Crystal record: Lu2YAlO6 (I4/m)

This crystal was built from Lu2ScAlO6 (I4/m; itself made from LaAlO3 by substitution) by replacing Sc by Y.

How was it computed?
We optimised the atoms and lattice with plane-wave PBEsol in GPAW, keeping the symmetry. For comparison we relaxed it with the machine-learned potential MACE-MPA-0.

Computing times, on virtual CPUs of a shared server
Method | k-points | One run
PBEsol (GPAW) | 8×8×8 | 2.7 min on 8 CPUs
MACE-MPA-0 | n/a | under 1 s on 1 CPU
One run is the wall time to compute the 10-atom cell from scratch, at fixed geometry with those k-points, plus any analysis of its bands, orbitals and charges, which differs between methods.

A machine-learned potential finds that this structure, once disturbed, distorts and gains at least 236 meV per atom.

What does the calculation predict?
Property | PBEsol | MACE-MPA-0
Band gap (eV) | 2.90 | n/a
Formation energy (eV/atom) | −3.157 | −3.277
Volume per atom (Å³) | 11.80 | 12.13
Harmonic-mean electron mass (m_e) | 0.352 | n/a

In PBEsol the gap is indirect; the valence edge is mainly O p; the conduction edge is mainly O s and Lu s.

What is known of its stability?
At 0 K, MACE-MPA-0 finds it unstable, with imaginary vibration at the zone centre (down to 255i cm⁻¹).

Where are the atoms?
The crystal is tetragonal (I4/m). Its primitive cell in POSCAR format:
Lu2YAlO6
1.0
-2.7588 2.7588 3.8748
2.7588 -2.7588 3.8748
2.7588 2.7588 -3.8748
O Al Y Lu
6 1 1 2
Direct
0.8543 0.3194 0.1737
0.1457 0.6806 0.8263
0.3194 0.1457 0.4651
0.6806 0.8543 0.5349
0.768 0.768 0
0.232 0.232 0
0 0 0
0.5 0.5 0
0.75 0.25 0.5
0.25 0.75 0.5

Y has 6 O at 2.08 to 2.19 Å; Lu has 4 O at 2.32 Å; Al has 6 O at 1.80 to 1.94 Å.